Monoclinic Al4InAs3Sb2 from first principles

This crystal was built from In5As3Sb2 (Cm; itself made from InAs by substitution) by replacing 80% of the In by Al in an ordered pattern.

How was it computed?
The geometry is from PBEsol (Quantum ESPRESSO, 50 Ry cutoff) under symmetry constraints. Single-point runs followed with the hybrid r2SCAN0 (VASP).

Computing times, on virtual CPUs of a shared server
Method | k-points | One run
PBEsol (Quantum ESPRESSO) | 5×5×5 | 2.7 min on 8 CPUs
LAK (VASP) | 5×5×5 | not given
r2SCAN0 (VASP) | 3×3×3 | not given
One run is the wall time to compute the 10-atom cell from scratch, at fixed geometry with those k-points, plus any analysis of its bands, orbitals and charges, which differs between methods.

The r2SCAN0 k-mesh misses a band edge, which was reached by a step of 0.15 eV along the PBEsol bands.

Where are the atoms?
The crystal is monoclinic (Cm). Its primitive cell in JSON:
{"lattice_angstrom": [[0.0, -4.2148, 0.0], [-6.9711, 2.1074, 0.0074], [-1.8916, 2.1074, -8.9447]], "species": ["As", "As", "As", "Al", "Al", "Al", "Al", "In", "Sb", "Sb"], "fractional": [[0.5872, 0.7785, 0.3959], [0.8023, 0.4073, 0.1973], [0.4034, 0.2031, 0.6036], [0.9969, 0.7343, 0.2595], [0.5911, 0.5442, 0.6379], [0.2127, 0.3644, 0.0609], [0.4053, 0.9676, 0.843], [0.7939, 0.139, 0.4489], [0.0068, 0.0055, 0.008], [0.2004, 0.6058, 0.7951]]}

What does the calculation predict?
Band gap (eV): PBEsol gives 0.93, r2SCAN0 gives 2.67
Formation energy (eV/atom): PBEsol gives −0.248
Volume per atom (Å³): PBEsol gives 26.29

In PBEsol the gap is direct; the valence edge is mainly Sb p and As p; the conduction edge is mainly Al s and As s. The machine-learned potential PET-MAD-S 1.6 disagrees on the formation energy, giving −0.408 eV/atom.

What is known of its stability?
At 0 K, the machine-learned potential PET-MAD-S 1.6 finds no imaginary vibration in a supercell of 80 atoms. Its PBEsol energy of mixing from In5As3Sb2 and Al5As3Sb2 in the Cm structure is +9 meV/atom.